Relaxed structures: In2AlGaP3As

In In2AlGaP3As, every P atom was replaced by N or Sb. Each began in the structure of In2AlGaP3As, and the atoms and the lattice relaxed within its symmetry.

In2AlGaP3As (Amm2), relaxed in AM05 (Quantum ESPRESSO):
{"group": "Amm2", "cell": {"a": 4.048, "b": 8.069, "c": 11.472}, "sites": [["Al", "2b", 0.5, 0, 0.4954], ["As", "2a", 0, 0, 0.6144], ["Ga", "2b", 0.5, 0, 0.0006], ["In", "4d", 0, 0.2458, 0.2523], ["P", "2a", 0, 0, 0.1146], ["P", "4e", 0.5, 0.2492, 0.8853]]}

In2AlGaP3As (Amm2), relaxed in LAK (VASP):
{"group": "Amm2", "cell": {"a": 4.101, "b": 8.165, "c": 11.648}, "sites": [["Al", "2b", 0.5, 0, 0.496], ["As", "2a", 0, 0, 0.6138], ["Ga", "2b", 0.5, 0, 0.9999], ["In", "4d", 0, 0.2455, 0.2523], ["P", "2a", 0, 0, 0.1141], ["P", "4e", 0.5, 0.2486, 0.3858]]}

In2AlGaN3As (Amm2), relaxed in r2SCAN (VASP):
{"group": "Amm2", "cell": {"a": 3.58, "b": 6.998, "c": 10.182}, "sites": [["Al", "2b", 0.5, 0, 0.4718], ["As", "2a", 0, 0, 0.6139], ["Ga", "2b", 0.5, 0, 0.0021], ["In", "4d", 0, 0.2268, 0.2636], ["N", "2a", 0, 0, 0.1069], ["N", "4e", 0.5, 0.2419, 0.389]]}

In2AlGaN3As (Amm2), relaxed in PBEsol (VASP):
{"group": "Amm2", "cell": {"a": 3.538, "b": 7.011, "c": 10.225}, "sites": [["Al", "2b", 0.5, 0, 0.4691], ["As", "2a", 0, 0, 0.6164], ["Ga", "2b", 0.5, 0, 0.0023], ["In", "4d", 0, 0.2243, 0.2632], ["N", "2a", 0, 0, 0.1068], ["N", "4e", 0.5, 0.2433, 0.3895]]}

In2AlGaN3As (Amm2), relaxed in LDA (CP2K):
{"group": "Amm2", "cell": {"a": 3.518, "b": 6.954, "c": 10.149}, "sites": [["Al", "2b", 0.5, 0, 0.4698], ["As", "2a", 0, 0, 0.6155], ["Ga", "2b", 0.5, 0, 0.0021], ["In", "4d", 0, 0.2245, 0.2632], ["N", "2a", 0, 0, 0.1065], ["N", "4e", 0.5, 0.2427, 0.3898]]}

In2AlGaSb3As (Amm2), relaxed in r2SCAN (VASP):
{"group": "Amm2", "cell": {"a": 4.392, "b": 8.832, "c": 12.506}, "sites": [["Al", "2b", 0.5, 0, 0.5095], ["As", "2a", 0, 0, 0.6153], ["Ga", "2b", 0.5, 0, 0.9992], ["In", "4d", 0, 0.2399, 0.7454], ["Sb", "2a", 0, 0, 0.1171], ["Sb", "4e", 0.5, 0.2496, 0.3841]]}

In2AlGaSb3As (Amm2), relaxed in PBEsol (VASP):
{"group": "Amm2", "cell": {"a": 4.377, "b": 8.81, "c": 12.454}, "sites": [["Al", "2b", 0.5, 0, 0.5096], ["As", "2a", 0, 0, 0.6155], ["Ga", "2b", 0.5, 0, 0.9991], ["In", "4d", 0, 0.2398, 0.7452], ["Sb", "2a", 0, 0, 0.1174], ["Sb", "4e", 0.5, 0.2497, 0.384]]}

In2AlGaSb3As (Amm2), relaxed in AM05 (Quantum ESPRESSO):
{"group": "Amm2", "cell": {"a": 4.384, "b": 8.819, "c": 12.476}, "sites": [["Al", "2b", 0.5, 0, 0.5092], ["As", "2a", 0, 0, 0.6157], ["Ga", "2b", 0.5, 0, 0.9992], ["In", "4d", 0, 0.2401, 0.7453], ["Sb", "2a", 0, 0, 0.1173], ["Sb", "4e", 0.5, 0.2497, 0.384]]}

In2AlGaSb3As (Amm2), relaxed in LAK (VASP):
{"group": "Amm2", "cell": {"a": 4.475, "b": 8.986, "c": 12.748}, "sites": [["Al", "2b", 0.5, 0, 0.5106], ["As", "2a", 0, 0, 0.6163], ["Ga", "2b", 0.5, 0, 0.9973], ["In", "4d", 0, 0.241, 0.7457], ["Sb", "2a", 0, 0, 0.1158], ["Sb", "4e", 0.5, 0.2479, 0.3843]]}

In2AlGaSb3As (Amm2), relaxed in LDA (CP2K):
{"group": "Amm2", "cell": {"a": 4.343, "b": 8.725, "c": 12.341}, "sites": [["Al", "2b", 0.5, 0, 0.5091], ["As", "2a", 0, 0, 0.6152], ["Ga", "2b", 0.5, 0, 0.9993], ["In", "4d", 0, 0.24, 0.7455], ["Sb", "2a", 0, 0, 0.1174], ["Sb", "4e", 0.5, 0.2497, 0.384]]}
